Relaxed structures: SrSnO3

One point defect at a time was put into SrSnO3: O vacancy (site 2 of 4); O interstitial. The perfect cell has 40 atoms. Its lattice was held, and the atoms relaxed.

SrSnO3 (C2221), relaxed in HSE06:
{"group": "C222_1", "cell": {"a": 5.777, "b": 10.025, "c": 9.754}, "sites": [["O", "4a", 0.1173, 0.5, 0.5], ["O", "4b", 0, 0.1776, 0.25], ["O", "8c", 0.1428, 0.2485, 0.9594], ["O", "8c", 0.2199, 0.4153, 0.211], ["Sn", "8c", 0.0555, 0.3315, 0.3894], ["Sr", "4a", 0.0502, 0, 0.5], ["Sr", "4b", 0, 0.3577, 0.75]]}

SrSnO3 (C2221), relaxed in r2SCAN+D3(BJ):
{"group": "C222_1", "cell": {"a": 5.741, "b": 9.978, "c": 9.764}, "sites": [["O", "4a", 0.1121, 0.5, 0.5], ["O", "4b", 0, 0.1746, 0.25], ["O", "8c", 0.1425, 0.2473, 0.9599], ["O", "8c", 0.224, 0.4143, 0.2123], ["Sn", "8c", 0.0541, 0.331, 0.3891], ["Sr", "4a", 0.0496, 0, 0.5], ["Sr", "4b", 0, 0.356, 0.75]]}

A neutral O vacancy (site 2 of 4) in SrSnO3 (C2221), 40-atom cell, relaxed in HSE06:
{"group": "C2", "cell": {"a": 5.777, "b": 10.025, "c": 19.509, "beta": 90.0}, "sites": [["O", "2a", 0, 0.8184, 0], ["O", "4c", 0.0155, 0.1788, 0.253], ["O", "4c", 0.1143, 0.4913, 0.8787], ["O", "4c", 0.1158, 0.5151, 0.3683], ["O", "4c", 0.1388, 0.766, 0.6429], ["O", "4c", 0.1401, 0.2534, 0.6045], ["O", "4c", 0.1514, 0.2437, 0.1057], ["O", "4c", 0.156, 0.7418, 0.1452], ["O", "4c", 0.2179, 0.4131, 0.7338], ["O", "4c", 0.2228, 0.5815, 0.018], ["O", "4c", 0.2253, 0.4181, 0.2296], ["O", "4c", 0.2259, 0.5642, 0.5248], ["Sn", "4c", 0.0465, 0.3291, 0.8197], ["Sn", "4c", 0.0493, 0.6635, 0.9299], ["Sn", "4c", 0.0512, 0.6702, 0.4327], ["Sn", "4c", 0.0572, 0.3379, 0.3205], ["Sr", "2a", 0, 0.3511, 0], ["Sr", "2b", 0, 0.3586, 0.5], ["Sr", "4c", 0.0059, 0.6486, 0.2521], ["Sr", "4c", 0.0459, 0.9968, 0.8788], ["Sr", "4c", 0.0487, 0.0103, 0.3627]]}

A neutral O vacancy (site 2 of 4) in SrSnO3 (C2221), 40-atom cell, relaxed in PBEsol:
{"group": "C2", "cell": {"a": 5.763, "b": 10.009, "c": 19.553, "beta": 90.0}, "sites": [["O", "2a", 0, 0.8201, 0], ["O", "4c", 0.0219, 0.1765, 0.2537], ["O", "4c", 0.1188, 0.5184, 0.3669], ["O", "4c", 0.1188, 0.4878, 0.8804], ["O", "4c", 0.1293, 0.7715, 0.6437], ["O", "4c", 0.1308, 0.2523, 0.6033], ["O", "4c", 0.146, 0.24, 0.1047], ["O", "4c", 0.1523, 0.7405, 0.1466], ["O", "4c", 0.2198, 0.4131, 0.7337], ["O", "4c", 0.2258, 0.5797, 0.0184], ["O", "4c", 0.2277, 0.5645, 0.5258], ["O", "4c", 0.2282, 0.4203, 0.2284], ["Sn", "4c", 0.0459, 0.3279, 0.8197], ["Sn", "4c", 0.0492, 0.6625, 0.9299], ["Sn", "4c", 0.0538, 0.672, 0.4327], ["Sn", "4c", 0.0598, 0.3388, 0.3204], ["Sr", "2a", 0, 0.3507, 0], ["Sr", "2b", 0, 0.361, 0.5], ["Sr", "4c", 0.0044, 0.6482, 0.2523], ["Sr", "4c", 0.0465, 0.9956, 0.8797], ["Sr", "4c", 0.0504, 0.012, 0.362]]}

A neutral O vacancy (site 2 of 4) in SrSnO3 (C2221), 40-atom cell, relaxed in r2SCAN:
{"group": "C2", "cell": {"a": 5.773, "b": 10.026, "c": 19.554, "beta": 90.0}, "sites": [["O", "2a", 0, 0.82, 0], ["O", "4c", 0.016, 0.1772, 0.2531], ["O", "4c", 0.1099, 0.4906, 0.879], ["O", "4c", 0.1117, 0.5157, 0.3682], ["O", "4c", 0.1389, 0.7672, 0.6428], ["O", "4c", 0.1401, 0.253, 0.6048], ["O", "4c", 0.1525, 0.2424, 0.106], ["O", "4c", 0.1572, 0.7423, 0.1449], ["O", "4c", 0.2202, 0.4124, 0.7344], ["O", "4c", 0.2256, 0.5821, 0.0174], ["O", "4c", 0.2282, 0.4176, 0.23], ["O", "4c", 0.2284, 0.5652, 0.524], ["Sn", "4c", 0.0448, 0.3285, 0.8197], ["Sn", "4c", 0.0476, 0.6635, 0.93], ["Sn", "4c", 0.0508, 0.6711, 0.4329], ["Sn", "4c", 0.0563, 0.3381, 0.3204], ["Sr", "2a", 0, 0.3491, 0], ["Sr", "2b", 0, 0.3579, 0.5], ["Sr", "4c", 0.0054, 0.6501, 0.252], ["Sr", "4c", 0.0444, 0.9962, 0.879], ["Sr", "4c", 0.0483, 0.0106, 0.3626]]}

A neutral O vacancy (site 2 of 4) in SrSnO3 (C2221), 40-atom cell, relaxed in r2SCAN+D3(BJ):
{"group": "C2", "cell": {"a": 5.741, "b": 9.978, "c": 19.529, "beta": 90.0}, "sites": [["O", "2a", 0, 0.8215, 0], ["O", "4c", 0.0147, 0.1762, 0.253], ["O", "4c", 0.1091, 0.4912, 0.8788], ["O", "4c", 0.11, 0.5155, 0.3683], ["O", "4c", 0.1393, 0.7668, 0.6427], ["O", "4c", 0.1404, 0.2525, 0.6048], ["O", "4c", 0.1513, 0.2425, 0.106], ["O", "4c", 0.1555, 0.7433, 0.1449], ["O", "4c", 0.2223, 0.4123, 0.7345], ["O", "4c", 0.227, 0.5826, 0.0174], ["O", "4c", 0.2292, 0.4173, 0.2303], ["O", "4c", 0.2302, 0.5648, 0.5235], ["Sn", "4c", 0.0452, 0.3286, 0.8196], ["Sn", "4c", 0.0478, 0.664, 0.9301], ["Sn", "4c", 0.0503, 0.6711, 0.4331], ["Sn", "4c", 0.0555, 0.3378, 0.3203], ["Sr", "2a", 0, 0.3491, 0], ["Sr", "2b", 0, 0.3569, 0.5], ["Sr", "4c", 0.005, 0.6504, 0.252], ["Sr", "4c", 0.0449, 0.9963, 0.8787], ["Sr", "4c", 0.0484, 0.0104, 0.3631]]}

A neutral O interstitial in SrSnO3 (C2221), 40-atom cell, relaxed in HSE06:
41
Lattice="-5.7775 0 0 -2.8887 5.0125 0 0 0 -19.509" pbc="T T T"
O -3.92 2.973 -19.451
Sr -5.554 0.077 -19.128
O -6.814 3.034 -19.002
Sn -2.579 1.856 -18.421
O -4.036 0.872 -17.368
O -1.35 0.914 -17.005
Sr -5.473 3.155 -16.986
O -2.87 3.174 -16.725
Sn -2.896 1.399 -15.684
O -5.89 4.529 -14.948
O -4.633 1.887 -14.73
Sr -2.867 4.68 -14.632
O -1.713 2.177 -14.228
Sn -5.79 3.058 -13.543
O -4.213 3.918 -12.589
Sr -2.818 1.545 -12.157
O -6.843 4.192 -12.08
O -5.681 1.728 -11.928
Sn -5.381 3.44 -10.825
O -3.637 2.732 -10.111
O -2.158 0.243 -9.965
Sr -5.408 0.072 -9.921
O -6.66 2.831 -9.372
Sn -2.529 1.821 -8.697
O -4.114 0.873 -7.797
O -2.993 3.304 -7.292
Sr -5.698 3.663 -7.329
O -1.579 0.97 -7.037
Sn -3.223 1.705 -6.01
O -5.01 2.4 -5.343
O -6.337 4.977 -4.996
Sr -3.154 4.987 -5.041
O -2.144 2.624 -4.583
Sn -6.127 3.294 -3.886
O -6.139 1.414 -2.903
O -4.514 3.838 -2.803
Sr -2.985 1.812 -2.404
O -7.13 3.926 -2.199
O -5.448 1.541 -1.649
Sn -5.547 3.568 -1.011
O -2.36 0.459 -0.347

A neutral O interstitial in SrSnO3 (C2221), 40-atom cell, relaxed in PBEsol:
41
Lattice="-5.7633 0 0 -2.8817 5.0046 0 0 0 -19.5532" pbc="T T T"
Sr -5.412 0.019 -19.378
O -6.649 2.88 -19.011
Sn -2.512 1.79 -18.432
O -4.073 0.846 -17.469
Sr -5.516 3.395 -17
O -1.449 0.794 -16.86
O -2.857 3.2 -16.839
Sn -3.043 1.482 -15.703
O -4.842 2.1 -14.954
O -6.242 4.655 -14.857
Sr -3.006 4.79 -14.759
O -1.902 2.223 -14.191
Sn -5.933 3.1 -13.556
O -4.36 4.056 -12.639
Sr -2.824 1.311 -12.18
O -5.571 1.619 -12.088
O -6.939 4.034 -11.909
Sn -5.337 3.268 -10.85
O -3.514 2.618 -10.22
Sr -5.431 0 -9.873
O -2.202 0.011 -9.824
O -6.434 2.395 -9.377
Sn -2.486 1.718 -8.717
O -4.139 0.932 -7.742
O -2.737 3.324 -7.43
Sr -5.816 3.672 -7.408
O -1.595 0.863 -6.965
Sn -3.184 1.803 -6.017
O -4.881 2.77 -5.425
Sr -0.292 0.008 -5.021
O -3.537 0.251 -4.742
O -2.08 2.771 -4.618
Sn -6.068 3.439 -3.884
O -6.106 1.485 -3.022
O -4.426 3.915 -2.799
Sr -2.872 1.792 -2.43
O -7.073 3.925 -2.102
O -5.35 1.513 -1.788
Sn -5.43 3.493 -1.004
O -2.196 0.368 -0.289
O -3.701 2.862 -0.135

A neutral O interstitial in SrSnO3 (C2221), 40-atom cell, relaxed in r2SCAN:
41
Lattice="-5.7726 0 0 -2.8863 5.0132 0 0 0 -19.554" pbc="T T T"
O -3.918 2.957 -19.493
Sr -5.542 0.071 -19.167
O -6.803 3.032 -19.045
Sn -2.568 1.848 -18.464
O -4.027 0.861 -17.4
O -1.332 0.892 -17.041
Sr -5.466 3.179 -17.026
O -2.841 3.183 -16.774
Sn -2.883 1.407 -15.723
O -5.903 4.542 -14.974
O -4.616 1.918 -14.77
Sr -2.863 4.702 -14.667
O -1.696 2.165 -14.265
Sn -5.784 3.068 -13.574
O -4.216 3.952 -12.609
Sr -2.813 1.541 -12.19
O -6.867 4.176 -12.105
O -5.659 1.715 -11.967
Sn -5.384 3.435 -10.853
O -3.634 2.738 -10.136
O -2.184 0.236 -9.983
Sr -5.414 0.08 -9.941
O -6.648 2.799 -9.399
Sn -2.536 1.82 -8.717
O -4.134 0.885 -7.806
O -2.973 3.321 -7.312
Sr -5.717 3.656 -7.347
O -1.576 0.963 -7.057
Sn -3.221 1.712 -6.025
O -5.004 2.416 -5.356
Sr -3.165 4.985 -5.055
O -6.33 4.991 -4.995
O -2.14 2.627 -4.595
Sn -6.122 3.299 -3.89
O -6.134 1.404 -2.923
O -4.499 3.843 -2.808
Sr -2.994 1.776 -2.424
O -7.132 3.935 -2.199
O -5.443 1.53 -1.644
Sn -5.539 3.561 -1.013
O -2.346 0.452 -0.349

A neutral O interstitial in SrSnO3 (C2221), 40-atom cell, relaxed in r2SCAN+D3(BJ):
41
Lattice="-5.7413 0 0 -2.8706 4.9892 0 0 0 -19.5286" pbc="T T T"
O -3.898 2.939 -19.467
Sr -5.509 0.072 -19.14
O -6.762 3.022 -19.019
Sn -2.55 1.839 -18.44
O -4.003 0.851 -17.374
O -1.314 0.885 -17.018
Sr -5.438 3.176 -17.002
O -2.817 3.178 -16.757
Sn -2.864 1.406 -15.705
O -5.866 4.527 -14.948
O -4.59 1.917 -14.756
Sr -2.85 4.685 -14.647
O -1.687 2.16 -14.248
Sn -5.751 3.057 -13.554
O -4.19 3.943 -12.587
Sr -2.784 1.523 -12.175
O -6.839 4.152 -12.085
O -5.629 1.696 -11.958
Sn -5.353 3.41 -10.84
O -3.607 2.715 -10.131
O -2.174 0.225 -9.963
Sr -5.382 0.078 -9.93
O -6.602 2.767 -9.387
Sn -2.522 1.805 -8.705
O -4.125 0.883 -7.793
O -2.948 3.313 -7.308
Sr -5.701 3.636 -7.337
O -1.566 0.953 -7.045
Sn -3.208 1.708 -6.02
O -4.983 2.414 -5.352
O -6.3 4.977 -4.978
Sr -3.16 4.961 -5.045
O -2.134 2.618 -4.589
Sn -6.094 3.288 -3.882
O -6.097 1.392 -2.924
O -4.47 3.83 -2.805
Sr -2.985 1.752 -2.429
O -7.102 3.922 -2.194
O -5.419 1.518 -1.64
Sn -5.508 3.544 -1.013
O -2.327 0.453 -0.351
